Relaxed structures: W2Co2BP

Films of W2Co2BP with (010) faces were cut to different thicknesses. Each has the bulk's composition, and bare surfaces. Indices refer to the conventional cell of the ordered crystal (Pmn21). The in-plane lattice was held at the bulk's, and all atoms relaxed.

The (010) surface of W2Co2BP (Pmn21), 5.8 Å film, relaxed in PBEsol (Quantum ESPRESSO):
12
Lattice="6.6484 0 0 0 3.392 0 0 0 18.5671" pbc="T T F"
P 0.812 1.696 6.486
Co 6.238 0 7.161
W 2.188 0 7.788
W 4.487 1.696 8.129
Co 0.415 1.696 8.71
B 5.804 0 9.151
B 2.48 1.696 9.417
Co 3.74 0 9.857
W 1.163 0 10.438
W 5.512 1.696 10.779
Co 2.914 1.696 11.407
P 4.136 0 12.081

The (010) surface of W2Co2BP (Pmn21), 11.7 Å film, relaxed in PBEsol (Quantum ESPRESSO):
24
Lattice="6.6484 0 0 0 3.392 0 0 0 24.3928" pbc="T T F"
P 0.838 1.696 6.472
Co 6.267 0 7.142
W 2.179 0 7.789
W 4.47 1.696 8.141
Co 0.411 1.696 8.704
B 5.796 0 9.122
B 2.503 1.696 9.433
Co 3.698 0 9.907
W 1.148 0 10.451
W 5.541 1.696 10.772
Co 2.886 1.696 11.575
P 4.152 0 12.068
P 0.828 1.696 12.325
Co 6.21 0 12.818
W 2.217 0 13.621
W 4.473 1.696 13.942
Co 0.374 1.696 14.486
B 5.827 0 14.959
B 2.471 1.696 15.27
Co 3.735 0 15.689
W 1.146 0 16.252
W 5.504 1.696 16.604
Co 2.943 1.696 17.251
P 4.162 0 17.921

The (010) surface of W2Co2BP (Pmn21), 17.5 Å film, relaxed in PBEsol (Quantum ESPRESSO):
36
Lattice="6.6484 0 0 0 3.392 0 0 0 30.2184" pbc="T T F"
P 0.836 1.696 6.473
Co 6.268 0 7.142
W 2.182 0 7.786
W 4.474 1.696 8.141
Co 0.414 1.696 8.705
B 5.8 0 9.122
B 2.504 1.696 9.431
Co 3.7 0 9.904
W 1.151 0 10.449
W 5.541 1.696 10.77
Co 2.889 1.696 11.575
P 4.154 0 12.067
P 0.829 1.696 12.326
Co 6.215 0 12.809
W 2.216 0 13.605
W 4.468 1.696 13.954
Co 0.372 1.696 14.501
B 5.822 0 14.943
B 2.498 1.696 15.275
Co 3.696 0 15.717
W 1.144 0 16.265
W 5.54 1.696 16.613
Co 2.89 1.696 17.409
P 4.153 0 17.893
P 0.83 1.696 18.152
Co 6.213 0 18.643
W 2.217 0 19.448
W 4.475 1.696 19.769
Co 0.376 1.696 20.315
B 5.829 0 20.788
B 2.476 1.696 21.096
Co 3.738 0 21.514
W 1.15 0 22.078
W 5.506 1.696 22.432
Co 2.943 1.696 23.077
P 4.161 0 23.746
